Relaxed structures: Li3BN2

In Li3BN2, every B atom was replaced by Al, Ga or In. Each began in the structure of Li3BN2, and the atoms and the lattice relaxed within its symmetry.

Li3BN2 (I41/amd), relaxed in PBEsol (VASP):
{"group": "I4_1/amd", "origin": 2, "cell": {"a": 6.568, "c": 10.194}, "sites": [["B", "8e", 0, 0.25, 0.021], ["Li", "8e", 0, 0.25, 0.2494], ["Li", "16g", 0.2249, 0.0251, 0.875], ["N", "16h", 0, 0.0453, 0.7239]]}

Li3BN2 (I41/amd), relaxed in PBE (SIESTA):
{"group": "I4_1/amd", "origin": 2, "cell": {"a": 6.652, "c": 10.436}, "sites": [["B", "8e", 0, 0.25, 0.0229], ["Li", "8e", 0, 0.25, 0.2505], ["Li", "16g", 0.2224, 0.0276, 0.875], ["N", "16h", 0, 0.045, 0.7224]]}

Li3AlN2 (I41/amd), unstable to distortion according to a learned potential, relaxed in PBE (SIESTA):
{"group": "I4_1/amd", "origin": 2, "cell": {"a": 7.213, "c": 10.487}, "sites": [["Al", "8e", 0, 0.25, 0.0083], ["Li", "8e", 0, 0.25, 0.263], ["Li", "16g", 0.2494, 0.0006, 0.375], ["N", "16h", 0, 0.0049, 0.7536]]}

Li3GaN2 (I41/amd), unstable to distortion according to a learned potential, relaxed in PBE (SIESTA):
{"group": "I4_1/amd", "origin": 2, "cell": {"a": 7.284, "c": 10.858}, "sites": [["Ga", "8e", 0, 0.25, 0.0068], ["Li", "8e", 0, 0.25, 0.257], ["Li", "16g", 0.2483, 0.0017, 0.375], ["N", "16h", 0, 0.0053, 0.7419]]}

Li3InN2 (I41/amd), unstable to distortion according to a learned potential, relaxed in PBE (SIESTA):
{"group": "I4_1/amd", "origin": 2, "cell": {"a": 7.516, "c": 10.534}, "sites": [["In", "8e", 0, 0.25, 0.2283], ["Li", "8e", 0, 0.25, 0.7733], ["Li", "16g", 0.244, 0.006, 0.875], ["N", "16h", 0, 0.0178, 0.7285]]}
